Computed properties of Nb2W3C2N3 (Pm)

The starting structure is that of WN (P-6m2), with 2/5 of the W replaced by Nb and 2/5 of the N replaced by C in one ordered arrangement.

Method
LDA: plane-wave DFT (VASP), gave the structure
PET-OMat-S: machine-learned potential, relaxed for itself

Computing times, on virtual CPUs of a shared server
Method | k-points | One run
LDA (VASP) | 6×11×4 | 3.5 min on 1 CPU
TPSS (VASP) | 6×11×4 | 4 min on 2 CPUs
PET-OMat-S | n/a | under 1 s on 1 CPU
One run is the wall time to compute the 10-atom cell from scratch, at fixed geometry with those k-points, plus any analysis of its bands, orbitals and charges, which differs between methods.

The density of states is a broadened average over interpolated bands, and can be 20% or more from the value at the Fermi level itself. The formation energy's elemental references include diamond-cubic C.

Properties
Method | Formation energy (eV/atom) | Volume per atom (Å³) | Bulk modulus (GPa) | Density of states at E_F (states/eV per atom)
LDA | −0.843 | 10.27 | n/a | 0.18
PET-OMat-S | −0.568 | 10.75 | 354 | n/a

It has no band gap in LDA, and the states at the Fermi level are mainly W d and Nb d.

Stability
At 0 K, PET-OMat-S finds no imaginary vibration in a supercell of 80 atoms.

Structure
data_Nb2W3C2N3
_symmetry_space_group_name_H-M 'Pm'
_symmetry_Int_Tables_number 6
_cell_length_a 5.024
_cell_length_b 2.819
_cell_length_c 7.67
_cell_angle_alpha 90
_cell_angle_beta 109.06
_cell_angle_gamma 90
loop_
_atom_site_label
_atom_site_fract_x
_atom_site_fract_y
_atom_site_fract_z
C1 0.3406 0 0.0013
C2 0.1298 0 0.604
N1 0.7294 0 0.7959
N2 0.5389 0 0.4005
N3 0.928 0 0.2
Nb1 0.9983 0.5 0.9986
Nb2 0.2003 0.5 0.4
W1 0.8 0.5 0.6001
W2 0.6025 0.5 0.1999
W3 0.3988 0.5 0.7999